Relaxed structures: Pt2S2SeTe

One point defect at a time was put into Pt2S2SeTe: Pt-on-Se antisite; S-on-Pt antisite (next to 3 S and 3 Se). The perfect cell has 24 atoms. Its lattice was held, and the atoms relaxed.

Pt2S2SeTe (P3m1), relaxed in rev-vdW-DF2 (VASP):
{"group": "P3m1", "cell": {"a": 3.772, "c": 9.735}, "sites": [["Pt", "1b", "1/3", "2/3", 0.0149], ["Pt", "1b", "1/3", "2/3", 0.499], ["S", "1c", "2/3", "1/3", 0.1384], ["S", "1c", "2/3", "1/3", 0.617], ["Se", "1a", 0, 0, 0.3665], ["Te", "1a", 0, 0, 0.8642]]}

A neutral Pt-on-Se antisite in Pt2S2SeTe (P3m1), 24-atom cell, relaxed in rev-vdW-DF2 (VASP):
{"group": "P3m1", "cell": {"a": 7.544, "c": 9.735}, "sites": [["Pt", "1a", 0, 0, 0.0281], ["Pt", "1a", 0, 0, 0.4967], ["Pt", "1b", "1/3", "2/3", 0.3311], ["Pt", "3d", 0.0011, 0.5005, 0.0158], ["Pt", "3d", 0.0033, 0.5016, 0.4953], ["S", "1c", "2/3", "1/3", 0.1405], ["S", "1c", "2/3", "1/3", 0.6239], ["S", "3d", 0.1706, 0.3412, 0.608], ["S", "3d", 0.1806, 0.3611, 0.1508], ["Se", "3d", 0.3364, 0.1682, 0.3668], ["Te", "1b", "1/3", "2/3", 0.8631], ["Te", "3d", 0.3296, 0.1648, 0.8689]]}

A neutral S-on-Pt antisite (next to 3 S and 3 Se) in Pt2S2SeTe (P3m1), 24-atom cell, relaxed in rev-vdW-DF2 (VASP):
{"group": "P3m1", "cell": {"a": 7.544, "c": 9.735}, "sites": [["Pt", "1a", 0, 0, 0.0151], ["Pt", "3d", 0.0011, 0.5006, 0.0144], ["Pt", "3d", 0.0022, 0.5011, 0.5004], ["S", "1a", 0, 0, 0.4852], ["S", "1c", "2/3", "1/3", 0.1491], ["S", "1c", "2/3", "1/3", 0.6204], ["S", "3d", 0.1684, 0.3368, 0.1362], ["S", "3d", 0.1786, 0.3571, 0.6261], ["Se", "1b", "1/3", "2/3", 0.3646], ["Se", "3d", 0.3435, 0.1718, 0.3612], ["Te", "1b", "1/3", "2/3", 0.8576], ["Te", "3d", 0.334, 0.167, 0.8643]]}
